Relaxed structures: MgSiN2

A uniaxial stress strained MgSiN2 along [100]. Positive strain is tensile. The atoms and the rest of the lattice relaxed, so that the only stress is the imposed one.

MgSiN2 (Pna21), -2% uniaxial strain along [100], relaxed in PBE (VASP):
{"group": "Pna2_1", "cell": {"a": 5.203, "b": 6.555, "c": 5.032}, "sites": [["Mg", "4a", 0.081, 0.6234, 0.9894], ["N", "4a", 0.0464, 0.0948, 0.3465], ["N", "4a", 0.1051, 0.6556, 0.41], ["Si", "4a", 0.0703, 0.1251, 0.0002]]}

MgSiN2 (Pna21), -1% uniaxial strain along [100], relaxed in PBE (VASP):
{"group": "Pna2_1", "cell": {"a": 5.256, "b": 6.524, "c": 5.03}, "sites": [["Mg", "4a", 0.083, 0.6231, 0.9891], ["N", "4a", 0.0474, 0.0951, 0.3466], ["N", "4a", 0.1073, 0.6555, 0.4102], ["Si", "4a", 0.0702, 0.1253, 0.0001]]}

MgSiN2 (Pna21), +1% uniaxial strain along [100], relaxed in PBE (VASP):
{"group": "Pna2_1", "cell": {"a": 5.362, "b": 6.467, "c": 5.023}, "sites": [["Mg", "4a", 0.0866, 0.6225, 0.9881], ["N", "4a", 0.0492, 0.0958, 0.3471], ["N", "4a", 0.1115, 0.6554, 0.4108], ["Si", "4a", 0.0697, 0.1256, 0]]}

MgSiN2 (Pna21), +2% uniaxial strain along [100], relaxed in PBE (VASP):
{"group": "Pna2_1", "cell": {"a": 5.415, "b": 6.441, "c": 5.018}, "sites": [["Mg", "4a", 0.0884, 0.6222, 0.9876], ["N", "4a", 0.0499, 0.0962, 0.3475], ["N", "4a", 0.1135, 0.6554, 0.4111], ["Si", "4a", 0.0694, 0.1258, 0.9999]]}

MgSiN2 (Pna21), +2% uniaxial strain along [100], other dimensions held, relaxed in PBE (VASP):
{"group": "Pna2_1", "cell": {"a": 5.415, "b": 6.495, "c": 5.027}, "sites": [["Mg", "4a", 0.0878, 0.6224, 0.9871], ["N", "4a", 0.0491, 0.0955, 0.3474], ["N", "4a", 0.113, 0.6559, 0.4116], ["Si", "4a", 0.0692, 0.1257, 0.9999]]}
